Relaxed structures: Ag3Cu2NiSn2

Hydrostatic pressure was applied to Ag3Cu2NiSn2. The atoms and the lattice relaxed at each pressure.

Ag3Cu2NiSn2 (R3m), at 4 GPa, relaxed in PBEsol (VASP):
{"group": "R3m", "cell": {"a": 4.428, "c": 21.829}, "sites": [["Ag", "3a", 0, 0, 0.1281], ["Ag", "3a", 0, 0, 0.6233], ["Ag", "3a", 0, 0, 0.7496], ["Cu", "3a", 0, 0, 0.3702], ["Cu", "3a", 0, 0, 0.8778], ["Ni", "3a", 0, 0, 0.2503], ["Sn", "3a", 0, 0, 0.5024], ["Sn", "3a", 0, 0, 0.9983]]}

Ag3Cu2NiSn2 (R3m), at 8 GPa, relaxed in PBEsol (VASP):
{"group": "R3m", "cell": {"a": 4.389, "c": 21.613}, "sites": [["Ag", "3a", 0, 0, 0.128], ["Ag", "3a", 0, 0, 0.6233], ["Ag", "3a", 0, 0, 0.7496], ["Cu", "3a", 0, 0, 0.3707], ["Cu", "3a", 0, 0, 0.8775], ["Ni", "3a", 0, 0, 0.2504], ["Sn", "3a", 0, 0, 0.5022], ["Sn", "3a", 0, 0, 0.9983]]}

Ag3Cu2NiSn2 (R3m), at 12 GPa, relaxed in PBEsol (VASP):
{"group": "R3m", "cell": {"a": 4.356, "c": 21.428}, "sites": [["Ag", "3a", 0, 0, 0.2504], ["Ag", "3a", 0, 0, 0.3767], ["Ag", "3a", 0, 0, 0.8721], ["Cu", "3a", 0, 0, 0.1226], ["Cu", "3a", 0, 0, 0.629], ["Ni", "3a", 0, 0, 0.7496], ["Sn", "3a", 0, 0, 0.0017], ["Sn", "3a", 0, 0, 0.4979]]}
